Crystal record: Al10As8BiP (P-4)

This crystal was derived from Al5As4Sb (I-4; itself made from AlAs by substitution) by replacing Sb by Bi, then replacing 50% of the Bi by P in an ordered pattern.

Structure relaxed by HSE06 in the program VASP. Relaxed separately: r2SCAN (VASP) and the machine-learned potential PET-OMat-S+D3(BJ).

Computing times, on virtual CPUs of a shared Intel Xeon server
Method | k-points | One run
HSE06 (VASP) | 3×2×2 | 4.7 min on 12 CPUs
r2SCAN (VASP) | 4×2×2 | 2.6 min on 2 CPUs
r2SCAN+rVV10 (VASP) | 4×2×2 | 7.9 min on 1 CPU
MGGAC (VASP) | 4×2×2 | 4.3 min on 1 CPU
PBEsol0 (VASP) | 2×1×1 | 2.3 min on 1 CPU
PET-OMat-S+D3(BJ) | n/a | under 1 s on 1 CPU
One run is the wall time to compute the 20-atom cell from scratch, at fixed geometry with those k-points, plus any analysis of its bands, orbitals and charges, which differs between methods. Semilocal runs correct the energies, forces and stresses of HSE06 (VASP) for a coarse k-mesh, and a single run's time leaves them out.

Spin-orbit coupling is left out of the properties listed below, though the crystal holds Bi. The formation energy's elemental references include orthorhombic P. The HSE06 k-mesh is coarse, which can put its gap about 0.05 eV off.

Property | Method and value
Band gap (eV) | HSE06 gives 1.79, r2SCAN gives 1.48
Formation energy (eV/atom) | HSE06 gives −0.566, r2SCAN gives −0.557, PET-OMat-S+D3(BJ) gives −0.346
Volume per atom (Å³) | HSE06 gives 23.36, r2SCAN gives 23.38, PET-OMat-S+D3(BJ) gives 23.28
Bulk modulus (GPa) | PET-OMat-S+D3(BJ) gives 71

In HSE06 the gap is indirect; the valence edge is mainly As p; the conduction edge is mainly Al p and As s. The hybrid PBEsol0 in the program VASP disagrees on the band gap, giving 2.46 eV.

At 0 K, PET-OMat-S+D3(BJ) finds no imaginary vibration in a supercell of 40 atoms. Its HSE06 energy of mixing from Al5As4Bi and Al5As4P in the I-4 structure is +9 meV/atom.

data_Al10As8BiP
_symmetry_space_group_name_H-M 'P-4'
_symmetry_Int_Tables_number 81
_cell_length_a 9.04
_cell_length_b 9.04
_cell_length_c 5.718
_cell_angle_alpha 90
_cell_angle_beta 90
_cell_angle_gamma 90
loop_
_atom_site_label
_atom_site_fract_x
_atom_site_fract_y
_atom_site_fract_z
Al1 0 0.5 0.2371
Al2 0.6073 0.2858 0.2686
Al3 0.1939 0.0969 0.2544
As1 0.3972 0.1913 0.5013
As2 0.705 0.097 0.001
P1 0 0 0.5
Bi1 0.5 0.5 0